Ir2Pd2SbAs (P4mm)

This crystal was modelled from Rh2Pd2SbAs (P4mm) by replacing Rh by Ir.

r2SCAN: meta-GGA DFT (our DFT code), gave the structure
HSE06: hybrid DFT (our DFT code), relaxed for itself
PBEsol: plane-wave DFT (our DFT code), relaxed for itself
SevenNet-l3i5: machine-learned potential, relaxed for itself

Computing times, on virtual CPUs of a shared AMD EPYC server
Method | k-points | One run
r2SCAN (our DFT code) | 10×10×6 | 87 s on 1 CPU
r2SCAN (VASP) | 10×10×6 | not given
PBEsol (our DFT code) | 10×10×6 | 57 s on 1 CPU
r2SCAN (our DFT code, second run) | 10×10×6 | 55 s on 1 CPU
v2-sregTM (VASP) | 10×10×6 | not given
HSE06 (our DFT code) | 8×8×5 | 82 s on 4 CPUs
HISS (our DFT code) | 8×8×5 | 75 s on 4 CPUs
SevenNet-l3i5 | n/a | under 1 s on 1 CPU
One run is the wall time to compute the 6-atom cell from scratch, at fixed geometry with those k-points, plus any analysis of its bands, orbitals and charges, which differs between methods.

A machine-learned potential finds that this structure, once disturbed, distorts and gains at least 19 meV per atom. HSE06 tends to make a metal's bands too wide and its moments too large, so a GGA is often nearer to measurement. The density of states is a broadened average over interpolated bands, and can be 20% or more from the value at the Fermi level itself.

The crystal is tetragonal, P4mm (No. 99), with a = 3.999 Å, c = 6.370 Å. Its sites are As 1b (1/2, 1/2, 0.226); Ir 2c (0, 1/2, 0.001); Pd 1a (0, 0, 0.334), 1b (1/2, 1/2, 0.609); Sb 1a (0, 0, 0.731).

Formation energy (eV/atom): r2SCAN gives −0.256, HSE06 gives −0.435, PBEsol gives −0.209, SevenNet-l3i5 gives −0.256
Volume per atom (Å³): r2SCAN gives 16.98, HSE06 gives 16.78, PBEsol gives 16.61, SevenNet-l3i5 gives 17.26
Density of states at E_F (states/eV per atom): r2SCAN gives 0.14, HSE06 gives 0.12, PBEsol gives 0.16

It has no band gap in r2SCAN, and the states at the Fermi level are mainly Pd d and Ir d. It has none in HSE06 or HISS either.

At 0 K, SevenNet-l3i5 finds it unstable against strain.